Relaxed structures: IrCu7

In IrCu7, one Cu atom in 28 (next to 10 Cu and 2 Ir) was replaced by Ni or Ag. All runs used one cell of 32 atoms, in which the atoms and the lattice relaxed.

IrCu7 (Fm-3m), relaxed in PBEsol:
{"group": "Fm-3m", "cell": {"a": 7.22}, "sites": [["Cu", "4b", 0, 0, 0.5], ["Cu", "24d", 0, 0.25, 0.25], ["Ir", "4a", 0, 0, 0]]}

IrCu7 (Fm-3m), relaxed in HSE06:
{"group": "Fm-3m", "cell": {"a": 7.32}, "sites": [["Cu", "4b", 0, 0, 0.5], ["Cu", "24d", 0, 0.25, 0.25], ["Ir", "4a", 0, 0, 0]]}

IrCu7 (Fm-3m), relaxed in HSE12s:
{"group": "Fm-3m", "cell": {"a": 7.337}, "sites": [["Cu", "4b", 0, 0, 0.5], ["Cu", "24d", 0, 0.25, 0.25], ["Ir", "4a", 0, 0, 0]]}

Ni substituting for Cu (next to 10 Cu and 2 Ir) in IrCu7 (Fm-3m), 1 in 28, relaxed in r2SCAN:
{"group": "Cmmm", "cell": {"a": 10.24, "b": 10.26, "c": 7.227}, "sites": [["Cu", "2a", 0, 0, 0], ["Cu", "2c", 0, 0.5, 0.5], ["Cu", "2d", 0, 0, 0.5], ["Cu", "4e", 0.25, 0.25, 0], ["Cu", "4f", 0.25, 0.25, 0.5], ["Cu", "4h", 0.2498, 0.5, 0.5], ["Cu", "4i", 0, 0.2501, 0], ["Cu", "16r", 0.1238, 0.3751, 0.2495], ["Cu", "16r", 0.1253, 0.1246, 0.2491], ["Ir", "4g", 0.2475, 0.5, 0], ["Ir", "4j", 0, 0.2492, 0.5], ["Ni", "2b", 0, 0.5, 0]]}

Ni substituting for Cu (next to 10 Cu and 2 Ir) in IrCu7 (Fm-3m), 1 in 28, relaxed in PBEsol:
{"group": "Cmmm", "cell": {"a": 10.202, "b": 10.221, "c": 7.201}, "sites": [["Cu", "2a", 0, 0, 0], ["Cu", "2c", 0, 0.5, 0.5], ["Cu", "2d", 0, 0, 0.5], ["Cu", "4e", 0.25, 0.25, 0], ["Cu", "4f", 0.25, 0.25, 0.5], ["Cu", "4h", 0.2498, 0.5, 0.5], ["Cu", "4i", 0, 0.2501, 0], ["Cu", "16r", 0.1238, 0.3751, 0.2495], ["Cu", "16r", 0.1253, 0.1246, 0.2491], ["Ir", "4g", 0.2476, 0.5, 0], ["Ir", "4j", 0, 0.2492, 0.5], ["Ni", "2b", 0, 0.5, 0]]}

Ni substituting for Cu (next to 10 Cu and 2 Ir) in IrCu7 (Fm-3m), 1 in 28, relaxed in HSE06:
{"group": "Cmmm", "cell": {"a": 10.333, "b": 10.355, "c": 7.302}, "sites": [["Cu", "2a", 0, 0, 0], ["Cu", "2c", 0, 0.5, 0.5], ["Cu", "2d", 0, 0, 0.5], ["Cu", "4e", 0.25, 0.25, 0], ["Cu", "4f", 0.25, 0.25, 0.5], ["Cu", "4h", 0.2495, 0.5, 0.5], ["Cu", "4i", 0, 0.2503, 0], ["Cu", "16r", 0.1232, 0.375, 0.249], ["Cu", "16r", 0.1255, 0.1246, 0.2489], ["Ir", "4g", 0.2472, 0.5, 0], ["Ir", "4j", 0, 0.249, 0.5], ["Ni", "2b", 0, 0.5, 0]]}

Ag substituting for Cu (next to 10 Cu and 2 Ir) in IrCu7 (Fm-3m), 1 in 28, relaxed in r2SCAN:
{"group": "Cmmm", "cell": {"a": 10.3, "b": 10.39, "c": 7.227}, "sites": [["Ag", "2a", 0, 0, 0], ["Cu", "2b", 0, 0.5, 0], ["Cu", "2c", 0, 0.5, 0.5], ["Cu", "2d", 0, 0, 0.5], ["Cu", "4e", 0.25, 0.25, 0], ["Cu", "4f", 0.25, 0.25, 0.5], ["Cu", "4g", 0.2445, 0.5, 0], ["Cu", "4j", 0, 0.2514, 0.5], ["Cu", "16r", 0.125, 0.3761, 0.2519], ["Cu", "16r", 0.1268, 0.1296, 0.2535], ["Ir", "4h", 0.2494, 0, 0.5], ["Ir", "4i", 0, 0.2575, 0]]}

Ag substituting for Cu (next to 10 Cu and 2 Ir) in IrCu7 (Fm-3m), 1 in 28, relaxed in PBEsol:
{"group": "Cmmm", "cell": {"a": 10.257, "b": 10.341, "c": 7.204}, "sites": [["Ag", "2a", 0, 0, 0], ["Cu", "2b", 0, 0.5, 0], ["Cu", "2c", 0, 0.5, 0.5], ["Cu", "2d", 0, 0, 0.5], ["Cu", "4e", 0.25, 0.25, 0], ["Cu", "4f", 0.25, 0.25, 0.5], ["Cu", "4g", 0.2448, 0.5, 0], ["Cu", "4j", 0, 0.2513, 0.5], ["Cu", "16r", 0.125, 0.3761, 0.2518], ["Cu", "16r", 0.1267, 0.1292, 0.2533], ["Ir", "4h", 0.2495, 0, 0.5], ["Ir", "4i", 0, 0.257, 0]]}

Ag substituting for Cu (next to 10 Cu and 2 Ir) in IrCu7 (Fm-3m), 1 in 28, relaxed in HSE06:
{"group": "Cmmm", "cell": {"a": 10.413, "b": 10.502, "c": 7.28}, "sites": [["Ag", "2a", 0, 0, 0], ["Cu", "2b", 0, 0.5, 0], ["Cu", "2c", 0, 0.5, 0.5], ["Cu", "2d", 0, 0, 0.5], ["Cu", "4e", 0.25, 0.25, 0], ["Cu", "4f", 0.25, 0.25, 0.5], ["Cu", "4g", 0.2447, 0.5, 0], ["Cu", "4j", 0, 0.2514, 0.5], ["Cu", "16r", 0.1249, 0.3761, 0.2517], ["Cu", "16r", 0.1267, 0.1291, 0.2533], ["Ir", "4h", 0.2497, 0, 0.5], ["Ir", "4i", 0, 0.2571, 0]]}

Ag substituting for Cu (next to 10 Cu and 2 Ir) in IrCu7 (Fm-3m), 1 in 28, relaxed in HSE12s:
{"group": "Cmmm", "cell": {"a": 10.439, "b": 10.538, "c": 7.288}, "sites": [["Ag", "2a", 0, 0, 0], ["Cu", "2b", 0, 0.5, 0], ["Cu", "2c", 0, 0.5, 0.5], ["Cu", "2d", 0, 0, 0.5], ["Cu", "4e", 0.25, 0.25, 0], ["Cu", "4f", 0.25, 0.25, 0.5], ["Cu", "4g", 0.2447, 0.5, 0], ["Cu", "4j", 0, 0.2514, 0.5], ["Cu", "16r", 0.1249, 0.3761, 0.2517], ["Cu", "16r", 0.1267, 0.129, 0.2533], ["Ir", "4h", 0.2497, 0, 0.5], ["Ir", "4i", 0, 0.257, 0]]}
